Relaxed structures: Ta2V2CN3

Films of Ta2V2CN3 with (11-20) faces were cut to different thicknesses. Each has the bulk's composition, and bare surfaces. The in-plane lattice was held at the bulk's, and all atoms relaxed.

Ta2V2CN3 (P3m1), relaxed in r2SCAN:
{"group": "P3m1", "cell": {"a": 3.142, "c": 11.268}, "sites": [["C", "1b", "1/3", "2/3", 0.1756], ["N", "1b", "1/3", "2/3", 0.6676], ["N", "1c", "2/3", "1/3", 0.4421], ["N", "1c", "2/3", "1/3", 0.9445], ["Ta", "1c", "2/3", "1/3", 0.2611], ["Ta", "1c", "2/3", "1/3", 0.7685], ["V", "1b", "1/3", "2/3", 0.0049], ["V", "1b", "1/3", "2/3", 0.5056]]}

Ta2V2CN3 (P3m1), relaxed in PBEsol:
{"group": "P3m1", "cell": {"a": 3.113, "c": 11.286}, "sites": [["C", "1b", "1/3", "2/3", 0.1743], ["N", "1b", "1/3", "2/3", 0.6683], ["N", "1c", "2/3", "1/3", 0.4419], ["N", "1c", "2/3", "1/3", 0.9427], ["Ta", "1c", "2/3", "1/3", 0.2624], ["Ta", "1c", "2/3", "1/3", 0.768], ["V", "1b", "1/3", "2/3", 0.006], ["V", "1b", "1/3", "2/3", 0.5064]]}

The (11-20) surface of Ta2V2CN3 (P3m1), 4.7 Å film, relaxed in r2SCAN:
24
Lattice="11.266 0 0 0 5.4426 0 0 0 16.1111" pbc="T T F"
N 3.493 0.876 6.39
C 9.102 1.087 6.401
N 6.196 4.76 6.439
N 0.935 4.488 6.483
Ta 8.185 4.772 6.705
Ta 2.843 4.457 6.76
V 10.851 0.343 6.935
V 5.284 0.847 6.901
N 0.556 1.592 8.056
Ta 2.631 1.649 8.056
N 6.387 2.003 8.056
Ta 8.441 2.12 8.056
N 3.946 3.18 8.056
V 0.448 3.541 8.056
V 5.8 3.873 8.056
C 9.715 4.094 8.056
V 10.851 0.343 9.176
V 5.284 0.847 9.21
Ta 2.843 4.457 9.352
Ta 8.185 4.772 9.406
N 0.935 4.488 9.628
N 3.493 0.876 9.721
C 9.102 1.087 9.71
N 6.196 4.76 9.672

The (11-20) surface of Ta2V2CN3 (P3m1), 4.7 Å film, relaxed in PBEsol:
24
Lattice="11.2849 0 0 0 5.3914 0 0 0 16.1111" pbc="T T F"
N 3.509 0.863 6.38
C 9.13 1.093 6.395
N 6.199 4.726 6.445
N 0.939 4.435 6.495
Ta 8.179 4.754 6.719
Ta 2.853 4.405 6.76
V 10.861 0.315 6.939
V 5.292 0.861 6.901
N 0.563 1.554 8.056
Ta 2.631 1.606 8.056
N 6.416 2.001 8.056
Ta 8.48 2.101 8.056
N 3.956 3.125 8.056
V 0.443 3.481 8.056
V 5.753 3.84 8.056
C 9.751 4.082 8.056
V 10.861 0.315 9.172
V 5.292 0.861 9.21
Ta 2.853 4.405 9.351
Ta 8.179 4.754 9.392
N 0.939 4.435 9.616
N 3.509 0.863 9.732
C 9.13 1.093 9.717
N 6.199 4.726 9.666

The (11-20) surface of Ta2V2CN3 (P3m1), 6.2 Å film, relaxed in r2SCAN:
32
Lattice="11.266 0 0 0 5.4426 0 0 0 17.6666" pbc="T T F"
N 3.466 0.808 6.417
C 9.268 1.105 6.428
N 0.756 4.392 6.438
N 6.038 4.782 6.557
Ta 2.681 4.474 6.689
V 5.279 0.886 6.836
Ta 8.023 5.013 6.845
V 10.791 0.189 7.117
N 6.412 2.058 7.732
N 3.818 3.361 7.891
C 9.598 4.114 7.866
N 0.677 1.477 7.963
Ta 8.462 2.233 8.012
V 0.265 3.305 7.986
Ta 2.704 1.568 8.183
V 5.806 3.774 8.301
V 5.806 1.053 9.365
Ta 2.704 4.289 9.484
V 0.265 0.584 9.681
N 0.677 4.198 9.703
Ta 8.462 4.955 9.655
N 3.818 0.64 9.775
C 9.598 1.393 9.8
N 6.412 4.78 9.935
V 10.791 2.911 10.549
Ta 8.023 2.292 10.821
V 5.279 3.607 10.831
Ta 2.681 1.753 10.978
N 6.038 2.061 11.109
N 0.756 1.671 11.229
N 3.466 3.53 11.25
C 9.268 3.826 11.239

The (11-20) surface of Ta2V2CN3 (P3m1), 6.2 Å film, relaxed in PBEsol:
32
Lattice="11.2849 0 0 0 5.3914 0 0 0 17.6666" pbc="T T F"
N 3.473 0.78 6.419
C 9.295 1.134 6.426
N 0.744 4.343 6.434
N 6.055 4.704 6.547
Ta 2.669 4.407 6.71
V 5.277 0.842 6.85
Ta 8.016 5.017 6.875
V 10.805 0.2 7.103
N 6.443 2.004 7.703
N 3.836 3.326 7.922
C 9.623 4.126 7.871
N 0.662 1.448 7.985
Ta 8.493 2.261 8.005
V 0.258 3.274 7.976
Ta 2.701 1.548 8.171
V 5.836 3.717 8.308
V 5.836 1.021 9.359
Ta 2.701 4.243 9.496
V 0.258 0.579 9.691
N 3.836 0.631 9.745
N 0.662 4.144 9.681
Ta 8.493 4.957 9.662
C 9.623 1.431 9.795
N 6.443 4.7 9.963
V 10.805 2.896 10.563
Ta 8.016 2.321 10.792
V 5.277 3.538 10.817
Ta 2.669 1.711 10.957
N 6.055 2.008 11.12
N 0.744 1.647 11.233
N 3.473 3.475 11.248
C 9.295 3.83 11.241

The (11-20) surface of Ta2V2CN3 (P3m1), 7.8 Å film, relaxed in r2SCAN:
40
Lattice="11.266 0 0 0 5.4426 0 0 0 19.2222" pbc="T T F"
C 9.198 0.919 6.246
N 0.759 4.643 6.282
N 6.359 4.565 6.432
Ta 8.317 4.613 6.494
N 3.66 0.89 6.555
V 11.047 0.665 6.752
Ta 2.638 4.677 6.783
V 5.442 0.626 6.937
Ta 8.367 1.742 7.945
N 0.579 1.892 7.904
V 0.007 3.787 7.911
N 6.361 1.927 7.984
N 3.725 3.525 8.038
C 9.277 3.583 7.952
V 5.572 3.763 8.052
Ta 2.581 1.79 8.156
V 5.635 0.833 9.611
V 0.138 0.9 9.611
N 3.748 0.861 9.611
C 9.325 1.005 9.611
N 0.411 4.469 9.611
Ta 2.509 4.521 9.611
N 6.442 4.475 9.611
Ta 8.489 4.577 9.611
Ta 2.581 1.79 11.067
N 6.361 1.927 11.238
N 3.725 3.525 11.184
V 5.572 3.763 11.17
Ta 8.367 1.742 11.277
N 0.579 1.892 11.318
C 9.277 3.583 11.27
V 0.007 3.787 11.311
V 5.442 0.626 12.286
Ta 2.638 4.677 12.439
V 11.047 0.665 12.47
N 3.66 0.89 12.667
Ta 8.317 4.613 12.728
N 6.359 4.565 12.79
N 0.759 4.643 12.941
C 9.198 0.919 12.976

The (11-20) surface of Ta2V2CN3 (P3m1), 7.8 Å film, relaxed in PBEsol:
40
Lattice="11.2849 0 0 0 5.3914 0 0 0 19.2222" pbc="T T F"
C 9.195 0.903 6.294
N 0.71 4.589 6.329
N 3.664 0.875 6.54
N 6.323 4.522 6.512
Ta 8.28 4.56 6.548
V 11.037 0.665 6.805
Ta 2.605 4.626 6.774
V 5.437 0.66 6.969
N 0.618 1.859 7.924
V 0.012 3.702 7.946
Ta 8.386 1.734 7.998
N 6.385 1.918 7.998
C 9.333 3.561 7.964
Ta 2.619 1.765 8.127
N 3.725 3.538 8.056
V 5.573 3.676 8.106
V 0.18 0.887 9.611
N 3.757 0.88 9.611
V 5.666 0.854 9.611
C 9.443 0.981 9.611
N 0.474 4.409 9.611
Ta 2.555 4.503 9.611
N 6.451 4.463 9.611
Ta 8.489 4.55 9.611
Ta 2.619 1.765 11.095
V 5.573 3.676 11.116
Ta 8.386 1.734 11.224
N 6.385 1.918 11.224
N 3.725 3.538 11.166
N 0.618 1.859 11.298
C 9.333 3.561 11.258
V 0.012 3.702 11.276
V 5.437 0.66 12.253
V 11.037 0.665 12.417
Ta 2.605 4.626 12.448
N 3.664 0.875 12.682
N 6.323 4.522 12.71
Ta 8.28 4.56 12.675
C 9.195 0.903 12.928
N 0.71 4.589 12.893
